Crystal record: SrCa3Ge6 (Pm)

SrCa3Ge6 was derived from Mg2C3 (Pnnm) by replacing 75% of the Mg by Ca in an ordered pattern, then replacing C by Ge, then replacing Mg by Sr.

Method
The geometry is from r2SCAN (our DFT code, 500 eV cutoff) under symmetry constraints. Values from the hybrid HSE06 (our DFT code) and PBEsol (our DFT code) follow a separate relaxation.

Computing times, on virtual CPUs of a shared AMD EPYC server
Method | k-points | One run
r2SCAN (our DFT code) | 4×5×8 | 3.2 min on 1 CPU
r2SCAN (VASP) | 4×5×8 | not given
PBEsol (our DFT code) | 4×5×8 | 1.7 min on 1 CPU
r2SCAN+SOC (our DFT code) | 4×5×8 | 2.3 min on 4 CPUs
r2SCAN-L (VASP) | 4×5×8 | not given
HSE06 (our DFT code) | 4×5×8 | 1.7 min on 8 CPUs
HISS (our DFT code) | 4×5×8 | 1.7 min on 8 CPUs
One run is the wall time to compute the 10-atom cell from scratch, at fixed geometry with those k-points, plus any analysis of its bands, orbitals and charges, which differs between methods.

A machine-learned potential finds that this structure, once disturbed, distorts and gains at least 60 meV per atom. HSE06 tends to make a metal's bands too wide and its moments too large, so a GGA is often nearer to measurement. The density of states is a broadened average over interpolated bands, and can be 20% or more from the value at the Fermi level itself.

Structure
{"space_group": "Pm (No. 6)", "abc_angstrom": [6.602, 4.341, 9.948], "angles": [90, 91.22, 90], "sites": [["Ge", "1a", 0.1195, 0, 0.1386], ["Ge", "1b", 0.6264, 0.5, 0.3604], ["Ge", "1a", 0.9507, 0, 0.9133], ["Ge", "1a", 0.8514, 0, 0.3397], ["Ge", "1b", 0.3483, 0.5, 0.163], ["Ge", "1b", 0.4837, 0.5, 0.5859], ["Ca", "1a", 0.7722, 0, 0.6462], ["Ca", "1a", 0.2917, 0, 0.4259], ["Ca", "1b", 0.7842, 0.5, 0.0793], ["Sr", "1b", 0.2718, 0.5, 0.8476]]}

Properties
Method | Formation energy (eV/atom) | Volume per atom (Å³) | Density of states at E_F (states/eV per atom)
r2SCAN | −0.382 | 28.50 | 0.19
HSE06 | −0.312 | 28.70 | 0.13
PBEsol | −0.346 | 27.78 | 0.25

It has no band gap in r2SCAN. It has none in HSE06 or HISS either.

Stability
At 0 K, the machine-learned potential PET-OMat-S finds almost no stiffness against one strain.